NaLiAl2Se4 (I-4)

NaLiAl2Se4 was built from AgAlSe2 (I-42d) by replacing Ag by Li, then replacing 50% of the Li by Na in an ordered pattern.

VASP relaxed the cell in PBEsol, with PBE PAW potentials (Li_sv, Na_pv, Al, Se), a 520 eV cutoff, Gaussian smearing of 0.02 eV. That geometry also served for G0W0@HSE06 (VASP). A copy was also relaxed with the machine-learned potential PET-OMAD-S+D3(BJ).

Computing times, on virtual CPUs of a shared AMD EPYC server
Method | k-points | One run
PBEsol (VASP) | 6×6×6 | not given
rSCAN (GPAW) | 6×6×6 | 2.8 min on 2 CPUs
TASK (GPAW) | 6×6×6 | 87 s on 2 CPUs
HSE06 (VASP) | 3×3×3 | not given
sX-LDA (VASP) | 3×3×3 | not given
G0W0@HSE06 (VASP) | 3×3×3 | not given
evGW@r2SCAN (VASP) | 3×3×3 | not given
G0W0+BSE (VASP) | 5×5×5 | not given
PET-OMAD-S+D3(BJ) | n/a | under 1 s on 1 CPU
One run is the wall time to compute the 8-atom cell from scratch, at fixed geometry with those k-points, plus any analysis of its bands, orbitals and charges, which differs between methods. The time of a method with +BSE in its name includes its semilocal bands and screening, but not the run whose gap it borrows.

The G0W0@HSE06 gap is rough, as its basis and k-mesh aren't fully converged.

Property | Method and value
Band gap (eV) | PBEsol gives 2.80, G0W0@HSE06 gives 4.85
Formation energy (eV/atom) | PBEsol gives −1.015, PET-OMAD-S+D3(BJ) gives −0.970
Volume per atom (Å³) | PBEsol gives 24.67, PET-OMAD-S+D3(BJ) gives 23.22
Mean static permittivity | PBEsol gives 7.8
Bulk modulus (GPa) | PBEsol gives 34, PET-OMAD-S+D3(BJ) gives 31

In PBEsol the gap is direct; the valence edge is mainly Se p. evGW@r2SCAN tends to overestimate gaps. The self-consistent evGW@r2SCAN in the program VASP gives a band gap of 5.04 eV. Excitons were added by the Bethe-Salpeter equation (G0W0+BSE, in VASP), on PBEsol bands moved rigidly to the gap of G0W0@HSE06. The equation's k-mesh and limited bands can put its refractive index 5% off, or 10% near the absorption edge. Too narrow a borrowed gap puts the excitons too low by as much, and an index too high. In G0W0+BSE, the mean refractive index at 589 nm is 2.29.

At 0 K, PBEsol finds no imaginary vibration at the zone centre, though PET-OMAD-S+D3(BJ) finds a vibration that is very soft or unstable.

data_NaLiAl2Se4
_symmetry_space_group_name_H-M 'I-4'
_symmetry_Int_Tables_number 82
_cell_length_a 6.274
_cell_length_b 6.274
_cell_length_c 10.028
_cell_angle_alpha 90
_cell_angle_beta 90
_cell_angle_gamma 90
loop_
_atom_site_label
_atom_site_fract_x
_atom_site_fract_y
_atom_site_fract_z
Al1 0 0 0.5
Al2 0.5 0 0.25
Se1 0.2929 0.2371 0.1162
Na1 0 0.5 0.25
Li1 0 0 0